Relaxed structures: C

One point defect at a time was put into pure C: C vacancy; H interstitial; O interstitial. The perfect cell has 54 atoms. Its lattice was held, and the atoms relaxed.

A neutral C vacancy in C (Fd-3m), 54-atom cell, relaxed in r2SCAN (VASP):
{"group": "F-43m", "cell": {"a": 10.69}, "sites": [["C", "4b", 0, 0, 0.5], ["C", "16e", 0.0833, 0.0833, 0.4167], ["C", "16e", 0.0834, 0.0834, 0.0834], ["C", "16e", 0.1601, 0.1601, 0.8399], ["C", "16e", 0.1667, 0.1667, 0.1667], ["C", "24f", 0, 0, 0.1662], ["C", "24g", 0.0831, 0.25, 0.25], ["C", "48h", 0.0003, 0.167, 0.667], ["C", "48h", 0.0847, 0.0847, 0.75]]}

A neutral H interstitial in C (Fd-3m), 54-atom cell, spin-polarized, relaxed in r2SCAN (VASP):
{"group": "R-3m", "cell": {"a": 7.559, "c": 18.515}, "sites": [["C", "6c", 0, 0, 0.0603], ["C", "6c", 0, 0, 0.292], ["C", "6c", 0, 0, 0.3752], ["C", "18h", 0.1087, 0.5544, 0.5125], ["C", "18h", 0.1099, 0.555, 0.5939], ["C", "18h", 0.1102, 0.5551, 0.8481], ["C", "18h", 0.1105, 0.5553, 0.9311], ["C", "18h", 0.1109, 0.5554, 0.2638], ["C", "18h", 0.111, 0.2221, 0.5137], ["C", "36i", 0.0005, 0.332, 0.0418], ["H", "3a", 0, 0, 0]]}

A neutral O interstitial in C (Fd-3m), 54-atom cell, relaxed in r2SCAN (VASP):
{"group": "C2", "cell": {"a": 13.092, "b": 7.559, "c": 7.559, "beta": 125.26}, "sites": [["C", "4c", 0.0369, 0.1214, 0.3012], ["C", "4c", 0.0407, 0.4567, 0.2907], ["C", "4c", 0.0414, 0.7927, 0.9576], ["C", "4c", 0.0414, 0.7904, 0.2919], ["C", "4c", 0.0418, 0.7908, 0.6247], ["C", "4c", 0.0421, 0.4575, 0.6246], ["C", "4c", 0.0426, 0.1245, 0.6195], ["C", "4c", 0.0432, 0.4569, 0.9572], ["C", "4c", 0.0627, 0.1243, 0.938], ["C", "4c", 0.1226, 0.2892, 0.3695], ["C", "4c", 0.123, 0.9576, 0.3745], ["C", "4c", 0.1236, 0.6246, 0.0416], ["C", "4c", 0.1244, 0.6234, 0.3752], ["C", "4c", 0.1246, 0.6242, 0.7085], ["C", "4c", 0.1255, 0.9574, 0.7068], ["C", "4c", 0.1271, 0.2926, 0.7049], ["C", "4c", 0.1277, 0.9567, 0.0404], ["C", "4c", 0.1387, 0.2958, 0.0356], ["C", "4c", 0.2059, 0.6256, 0.9587], ["C", "4c", 0.2072, 0.9595, 0.2914], ["C", "4c", 0.2077, 0.624, 0.2926], ["C", "4c", 0.208, 0.959, 0.9583], ["C", "4c", 0.208, 0.6241, 0.6253], ["C", "4c", 0.2088, 0.9568, 0.6249], ["C", "4c", 0.2089, 0.2892, 0.287], ["C", "4c", 0.2091, 0.2916, 0.621], ["C", "4c", 0.2156, 0.2964, 0.9561], ["O", "2a", 0, 0.1909, 0]]}

A neutral O interstitial in C (Fd-3m), 54-atom cell, relaxed in PBEsol (VASP):
{"group": "C2", "cell": {"a": 13.068, "b": 7.545, "c": 7.545, "beta": 125.26}, "sites": [["C", "4c", 0.0372, 0.1213, 0.3015], ["C", "4c", 0.0407, 0.4566, 0.2906], ["C", "4c", 0.0414, 0.7926, 0.9577], ["C", "4c", 0.0414, 0.7904, 0.2919], ["C", "4c", 0.0418, 0.7908, 0.6248], ["C", "4c", 0.0421, 0.4575, 0.6246], ["C", "4c", 0.0428, 0.1245, 0.6197], ["C", "4c", 0.0432, 0.4569, 0.9574], ["C", "4c", 0.0629, 0.1242, 0.9379], ["C", "4c", 0.1226, 0.289, 0.3693], ["C", "4c", 0.1231, 0.9575, 0.3746], ["C", "4c", 0.1236, 0.6246, 0.0417], ["C", "4c", 0.1244, 0.6233, 0.3752], ["C", "4c", 0.1246, 0.6242, 0.7085], ["C", "4c", 0.1255, 0.9575, 0.7069], ["C", "4c", 0.1271, 0.2925, 0.7049], ["C", "4c", 0.1277, 0.9564, 0.0409], ["C", "4c", 0.1388, 0.2962, 0.0359], ["C", "4c", 0.206, 0.6256, 0.9587], ["C", "4c", 0.2072, 0.9594, 0.2916], ["C", "4c", 0.2077, 0.624, 0.2926], ["C", "4c", 0.2079, 0.9594, 0.9582], ["C", "4c", 0.208, 0.624, 0.6253], ["C", "4c", 0.2088, 0.9567, 0.625], ["C", "4c", 0.2089, 0.2892, 0.287], ["C", "4c", 0.2091, 0.2915, 0.6208], ["C", "4c", 0.2157, 0.2963, 0.9557], ["O", "2a", 0, 0.1927, 0]]}
